Relaxed structures: NaLiTiCrSe4

In NaLiTiCrSe4, a fraction x of the Na atoms was replaced by K. Every composition used one cell of 16 atoms with 2 of these sites, and the atoms and the lattice relaxed.

NaLiTiCrSe4 (P2/m), spin-polarized, relaxed in r2SCAN (VASP):
{"group": "P2/m", "cell": {"a": 6.524, "b": 3.744, "c": 6.892, "beta": 108.21}, "sites": [["Cr", "1f", 0, 0.5, 0.5], ["Li", "1a", 0, 0, 0], ["Na", "1e", 0.5, 0.5, 0], ["Se", "2m", 0.2309, 0, 0.7146], ["Se", "2n", 0.2508, 0.5, 0.278], ["Ti", "1g", 0.5, 0, 0.5]]}

NaLiTiCrSe4 (P2/m), spin-polarized, relaxed in PBEsol (GPAW):
{"group": "P2/m", "cell": {"a": 6.425, "b": 3.686, "c": 6.873, "beta": 107.95}, "sites": [["Cr", "1f", 0, 0.5, 0.5], ["Li", "1a", 0, 0, 0], ["Na", "1e", 0.5, 0.5, 0], ["Se", "2m", 0.2287, 0, 0.7123], ["Se", "2n", 0.249, 0.5, 0.2783], ["Ti", "1g", 0.5, 0, 0.5]]}

KNaLi2Ti2Cr2Se8 (C2/m), spin-polarized, relaxed in PBEsol (GPAW):
{"group": "C2/m", "cell": {"a": 12.914, "b": 7.421, "c": 7.999, "beta": 122.61}, "sites": [["Cr", "2c", 0, 0, 0.5], ["Cr", "2d", 0, 0.5, 0.5], ["K", "2b", 0, 0.5, 0], ["Li", "4e", 0.25, 0.25, 0], ["Na", "2a", 0, 0, 0], ["Se", "4i", 0.2297, 0, 0.7126], ["Se", "4i", 0.2338, 0.5, 0.7169], ["Se", "8j", 0.0104, 0.245, 0.2968], ["Ti", "4f", 0.25, 0.25, 0.5]]}

KLiTiCrSe4 (P2/m), spin-polarized, relaxed in r2SCAN (VASP):
{"group": "P2/m", "cell": {"a": 6.601, "b": 3.8, "c": 7.304, "beta": 107.52}, "sites": [["Cr", "1f", 0, 0.5, 0.5], ["K", "1e", 0.5, 0.5, 0], ["Li", "1a", 0, 0, 0], ["Se", "2m", 0.2188, 0, 0.6969], ["Se", "2n", 0.2506, 0.5, 0.2924], ["Ti", "1g", 0.5, 0, 0.5]]}

KLiTiCrSe4 (P2/m), spin-polarized, relaxed in PBEsol (GPAW):
{"group": "P2/m", "cell": {"a": 6.488, "b": 3.727, "c": 7.246, "beta": 107.34}, "sites": [["Cr", "1f", 0, 0.5, 0.5], ["K", "1e", 0.5, 0.5, 0], ["Li", "1a", 0, 0, 0], ["Se", "2m", 0.2198, 0, 0.6954], ["Se", "2n", 0.2486, 0.5, 0.2911], ["Ti", "1g", 0.5, 0, 0.5]]}
